Lu6Ga2N (Fm-3m)

This crystal was built from Sc6Ga2N (Fm-3m) by replacing Sc by Lu.

Method
Structure relaxed by r2SCAN in our DFT code. Relaxed separately: the hybrid HSE06 (our DFT code), PBEsol (our DFT code) and the machine-learned potential MACE-MPA-0.

Computing times, on virtual CPUs of a shared AMD EPYC server
Method | k-points | One run
r2SCAN (our DFT code) | 6×6×6 | 44 s on 1 CPU
r2SCAN (VASP) | 6×6×6 | not given
PBEsol (our DFT code) | 6×6×6 | 32 s on 1 CPU
mTASK (VASP) | 6×6×6 | not given
revTPSS (VASP) | 6×6×6 | not given
HSE06 (our DFT code) | 6×6×6 | 73 s on 8 CPUs
MACE-MPA-0 | n/a | 1.2 s on 1 CPU
One run is the wall time to compute the 9-atom cell from scratch, at fixed geometry with those k-points, plus any analysis of its bands, orbitals and charges, which differs between methods.

HSE06 tends to make a metal's bands too wide and its moments too large, so a GGA is often nearer to measurement. The density of states is a broadened average over interpolated bands, and can be 20% or more from the value at the Fermi level itself.

Structure
The crystal is cubic (Fm-3m). Its primitive cell in extended XYZ format, in Å:
9
Lattice="0 4.6 4.6 4.6 0 4.6 4.6 4.6 0" pbc="T T T"
N 0 0 0
Lu 2.279 4.6 4.6
Lu 6.921 4.6 4.6
Lu 4.6 2.279 4.6
Lu 4.6 6.921 4.6
Lu 4.6 4.6 2.279
Lu 4.6 4.6 6.921
Ga 2.3 2.3 2.3
Ga 6.9 6.9 6.9

Properties
Property | r2SCAN | HSE06 | PBEsol | MACE-MPA-0
Formation energy (eV/atom) | −0.688 | −0.637 | −0.648 | −0.673
Volume per atom (Å³) | 21.63 | 22.35 | 20.99 | 22.01
Bulk modulus (GPa) | 74 | 70 | 75 | 60
Density of states at E_F (states/eV per atom) | 0.82 | 0.72 | 0.77 | n/a
Shear modulus (GPa) | 47 | 44 | 49 | 33
Debye temperature from elasticity (K) | 252 | 247 | 257 | 213
Highest phonon at Γ (cm⁻¹) | n/a | n/a | 439 | 389

It has no band gap in r2SCAN, and the states at the Fermi level are mainly Lu d. It has none in HSE06 either.

Stability
At 0 K, PBEsol finds no imaginary vibration at the zone centre, though MACE-MPA-0 finds it unstable, with imaginary vibration at the zone centre (down to 26i cm⁻¹).